Relaxed structures from a DFT study of O on Si's site in MoSi2 (P6222)

They can include metastable forms and reference structures, such as a clean host or a free molecule. Learned potentials proposed many of the starting structures, and made any amorphous part.

A periodic cell (Mo24OSi47, charge -1, net moment 1 μB), relaxed in HSE06:
72
Lattice="0 -7.9397 -6.5772 0 -7.9397 6.5772 -9.1679 0 -6.5772" pbc="T T T"
Si -8.048 -8.55 -11.008
Mo -7.982 -9.912 -8.809
Si -5.708 -8.606 -8.763
Si -8.031 -7.315 -8.761
Mo -5.706 -5.96 -8.756
Si -7.974 -4.627 -8.756
Si -7.014 -13.304 -6.583
Mo -9.137 -11.758 -6.583
Si -6.857 -10.618 -6.573
Si -9.132 -9.269 -6.565
Si -4.603 -9.243 -6.565
Mo -2.29 -7.981 -6.613
Mo -6.858 -7.947 -6.556
Si -9.143 -6.644 -6.566
Si -4.53 -6.63 -6.578
Si -6.864 -5.289 -6.564
Mo -9.144 -3.983 -6.553
Mo -4.566 -3.976 -6.567
Si -6.846 -2.674 -6.572
Si -9.141 -1.232 -6.576
Si -5.712 -15.241 -4.372
Si -5.757 -12.573 -4.398
Si -7.986 -11.26 -4.374
Si -3.418 -11.267 -4.376
Mo -5.704 -9.928 -4.373
Mo -1.132 -9.943 -4.378
Si -3.412 -8.611 -4.377
Si -5.689 -7.298 -4.378
Si -1.081 -7.274 -4.405
Mo -8.002 -5.966 -4.375
Mo -3.418 -5.963 -4.373
Si -5.719 -4.62 -4.375
Si -7.975 -3.315 -4.379
Si -3.403 -3.32 -4.37
Mo -5.684 -1.999 -4.373
Mo -8.008 -13.888 -4.302
Si -8.015 -8.577 -4.33
Si -1.079 -4.651 -4.349
Mo -1.125 -13.931 -2.283
Si -3.493 -15.253 -2.223
Si -3.363 -12.576 -2.154
Si -5.728 -11.276 -2.189
Si -1.157 -11.238 -2.181
Mo -7.996 -9.965 -2.193
Mo -3.42 -9.931 -2.181
Si -5.701 -8.589 -2.189
Si -1.097 -8.579 -2.201
Si -3.448 -7.303 -2.174
Mo -5.707 -5.958 -2.198
Mo -1.143 -5.961 -2.155
Si -7.984 -4.629 -2.192
Si -3.4 -4.631 -2.174
Si -5.748 -3.333 -2.178
Si -1.153 -3.334 -2.171
Si -8.084 -7.273 -2.059
Mo -3.425 -1.998 -2.145
O -1.084 -14.269 -0.276
Si -2.258 -10.558 0.002
Si -4.588 -9.233 0
Mo -6.802 -7.979 -0.002
Mo -2.266 -7.942 0.017
Si -4.572 -6.625 0.019
Si -2.28 -5.286 0.009
Mo -4.579 -3.995 0.018
Si -2.262 -2.683 0.018
Si -2.224 -13.09 0.127
Mo -1.151 -9.925 2.235
Si -3.424 -8.614 2.2
Si -1.1 -7.316 2.19
Mo -3.409 -5.952 2.217
Si -1.143 -4.592 2.185
Si -1.051 -8.636 4.387

A periodic cell (Mo24OSi47, charge -2), relaxed in DD-RSH-CAM:
72
Lattice="0 -7.9397 -6.5772 0 -7.9397 6.5772 -9.1679 0 -6.5772" pbc="T T T"
Si -8.085 -8.555 -11.005
Mo -8.004 -9.908 -8.806
Si -5.726 -8.606 -8.776
Si -8.062 -7.301 -8.778
Mo -5.722 -5.956 -8.769
Si -8.001 -4.634 -8.766
Si -7.02 -13.25 -6.593
Si -6.885 -10.612 -6.584
Si -4.596 -9.248 -6.574
Mo -2.386 -8.015 -6.558
Mo -6.886 -7.938 -6.579
Si -4.577 -6.633 -6.584
Si -6.887 -5.278 -6.591
Mo -4.592 -3.975 -6.588
Si -6.883 -2.677 -6.584
Si -1.054 -7.241 -4.575
Si -8.072 -8.634 -4.454
Si -5.735 -15.233 -4.378
Si -5.77 -12.572 -4.403
Si -8.015 -11.265 -4.384
Si -3.434 -11.275 -4.378
Mo -1.15 -9.976 -4.367
Mo -5.738 -9.92 -4.386
Si -3.443 -8.596 -4.368
Si -5.708 -7.299 -4.397
Mo -8.035 -5.962 -4.391
Mo -3.458 -5.952 -4.396
Si -5.743 -4.614 -4.398
Si -1.129 -4.646 -4.407
Si -8.017 -3.307 -4.397
Si -3.43 -3.329 -4.392
Mo -5.734 -1.98 -4.419
Mo -8.011 -13.869 -4.318
Si -1.134 -8.556 -2.258
Si -7.919 -7.357 -2.346
Si -3.479 -15.245 -2.181
Si -3.385 -12.593 -2.151
Si -5.75 -11.27 -2.205
Si -1.178 -11.241 -2.182
Mo -8.032 -9.921 -2.196
Mo -3.456 -9.93 -2.192
Si -5.713 -8.6 -2.183
Si -3.46 -7.287 -2.202
Mo -5.727 -5.966 -2.206
Mo -1.166 -5.968 -2.197
Si -8.007 -4.586 -2.194
Si -3.418 -4.632 -2.195
Si -5.761 -3.318 -2.198
Si -1.189 -3.337 -2.198
Mo -3.472 -2.007 -2.206
Mo -1.133 -13.907 -2.129
O -8.648 -6.895 -0.927
Si -2.18 -13.299 0.048
Mo -0.017 -11.794 -0.012
Si -2.3 -10.62 0.004
Si -0.041 -9.269 -0.044
Si -4.601 -9.236 -0.005
Mo -6.891 -7.923 0.018
Mo -2.304 -7.948 -0.005
Si -4.59 -6.627 0.002
Si -0.006 -6.649 -0.007
Si -2.3 -5.286 0.004
Mo -4.594 -3.99 0.006
Mo -0.012 -3.983 -0.003
Si -2.309 -2.684 0.003
Si -0.06 -1.28 0.004
Mo -1.177 -9.912 2.209
Si -3.454 -8.6 2.195
Si -1.136 -7.307 2.222
Mo -3.43 -5.971 2.202
Si -1.157 -4.654 2.229
Si -1.168 -8.623 4.417

A periodic cell (Mo24OSi47, charge -4), relaxed in DD-RSH-CAM:
72
Lattice="0 -7.9397 -6.5772 0 -7.9397 6.5772 -9.1679 0 -6.5772" pbc="T T T"
Si -8.034 -8.573 -10.954
Mo -8.019 -9.915 -8.79
Si -8.062 -7.305 -8.756
Si -5.71 -8.604 -8.746
Mo -5.718 -5.941 -8.735
Si -7.99 -4.628 -8.744
Mo -4.602 -11.899 -6.575
Mo -9.165 -11.833 -6.566
Si -6.878 -10.6 -6.56
Si -4.593 -9.241 -6.553
Mo -6.886 -7.949 -6.567
Si -9.164 -6.633 -6.577
Si -4.582 -6.626 -6.567
Si -6.886 -5.27 -6.563
Si -6.959 -13.232 -6.53
Mo -2.417 -7.968 -6.545
Si -6.886 -2.654 -6.523
Si -1.062 -7.231 -4.532
Si -5.746 -12.556 -4.373
Si -8.02 -11.248 -4.362
Si -3.435 -11.249 -4.38
Mo -5.749 -9.911 -4.353
Mo -1.121 -9.926 -4.416
Si -8.045 -8.584 -4.352
Si -3.455 -8.579 -4.359
Si -5.742 -7.279 -4.362
Mo -8.007 -5.959 -4.399
Mo -3.477 -5.94 -4.364
Si -5.734 -4.628 -4.367
Si -1.127 -4.65 -4.391
Si -8.019 -3.324 -4.373
Si -3.422 -3.323 -4.376
Mo -5.692 -2.01 -4.355
Si -5.674 -15.222 -4.316
Mo -8 -13.851 -4.275
Mo -1.203 -13.858 -2.315
Si -3.463 -15.202 -2.182
Si -3.408 -12.561 -2.157
Si -5.753 -11.251 -2.168
Si -1.167 -11.249 -2.201
Mo -3.438 -9.912 -2.195
Si -5.769 -8.573 -2.159
Si -1.132 -8.567 -2.237
Si -3.473 -7.282 -2.182
Mo -1.177 -5.971 -2.186
Si -8.051 -4.678 -2.151
Si -3.421 -4.613 -2.179
Si -5.794 -3.339 -2.171
Si -1.173 -3.327 -2.175
Mo -3.449 -1.992 -2.184
Mo -8.026 -9.928 -2.144
Si -8.179 -7.257 -2.106
Mo -5.782 -5.981 -2.15
O -8.581 -7.379 -0.425
Si -2.154 -13.317 0.012
Mo -4.577 -11.901 0.008
Si -2.275 -10.631 0.004
Si -4.547 -9.275 0.006
Si -0.014 -9.277 -0.004
Mo -2.279 -7.954 0.016
Si -4.572 -6.657 0.027
Si -2.301 -5.277 0.001
Mo -0.008 -4.007 0.004
Si -2.283 -2.659 0
Si -0.029 -1.056 -0.044
Mo -6.73 -7.973 0.162
Mo -1.157 -9.92 2.22
Si -3.44 -8.591 2.209
Si -1.116 -7.302 2.187
Mo -3.463 -5.936 2.175
Si -1.185 -4.604 2.182
Si -1.187 -8.582 4.394

A periodic cell (Mo24OSi47, charge -1, net moment 1 μB), relaxed in DD-RSH-CAM:
72
Lattice="0 -7.9397 -6.5772 0 -7.9397 6.5772 -9.1679 0 -6.5772" pbc="T T T"
Si -8.044 -8.552 -11.004
Mo -7.984 -9.912 -8.806
Si -5.709 -8.607 -8.762
Si -8.028 -7.312 -8.76
Mo -5.707 -5.96 -8.757
Si -7.976 -4.629 -8.757
Si -7.013 -13.307 -6.582
Mo -9.137 -11.764 -6.583
Si -6.856 -10.618 -6.572
Si -9.133 -9.267 -6.563
Si -4.6 -9.246 -6.565
Mo -2.291 -7.978 -6.613
Mo -6.858 -7.946 -6.555
Si -9.142 -6.641 -6.565
Si -4.529 -6.627 -6.577
Si -6.863 -5.291 -6.563
Mo -9.144 -3.982 -6.553
Mo -4.567 -3.973 -6.565
Si -6.846 -2.672 -6.572
Si -9.141 -1.232 -6.575
Si -5.712 -15.238 -4.371
Si -5.756 -12.576 -4.399
Si -7.988 -11.26 -4.376
Si -3.42 -11.267 -4.376
Mo -5.705 -9.928 -4.374
Mo -1.133 -9.943 -4.378
Si -3.408 -8.608 -4.378
Si -5.69 -7.296 -4.377
Si -1.08 -7.272 -4.407
Mo -8.005 -5.965 -4.373
Mo -3.416 -5.962 -4.373
Si -5.718 -4.621 -4.374
Si -1.079 -4.65 -4.352
Si -7.979 -3.314 -4.379
Si -3.404 -3.32 -4.371
Mo -5.686 -1.997 -4.372
Mo -8.01 -13.889 -4.307
Si -8.013 -8.576 -4.328
Mo -1.126 -13.93 -2.279
Si -3.491 -15.252 -2.221
Si -3.366 -12.579 -2.153
Si -5.726 -11.275 -2.189
Si -1.157 -11.24 -2.181
Mo -7.996 -9.965 -2.193
Mo -3.42 -9.931 -2.182
Si -5.704 -8.59 -2.19
Si -1.099 -8.58 -2.2
Si -3.447 -7.302 -2.175
Mo -5.707 -5.958 -2.196
Mo -1.141 -5.961 -2.156
Si -7.987 -4.631 -2.191
Si -3.403 -4.633 -2.175
Si -5.748 -3.333 -2.178
Si -1.152 -3.333 -2.171
Si -8.084 -7.27 -2.054
Mo -3.424 -1.997 -2.148
O -1.08 -14.269 -0.275
Si -2.257 -10.559 0.001
Si -4.588 -9.236 0
Mo -6.804 -7.98 0.001
Mo -2.267 -7.942 0.016
Si -4.572 -6.623 0.018
Si -2.281 -5.287 0.009
Mo -4.578 -3.993 0.018
Si -2.262 -2.68 0.017
Si -2.221 -13.101 0.118
Mo -1.149 -9.925 2.232
Si -3.422 -8.614 2.198
Si -1.103 -7.314 2.191
Mo -3.41 -5.952 2.215
Si -1.143 -4.594 2.186
Si -1.054 -8.634 4.387
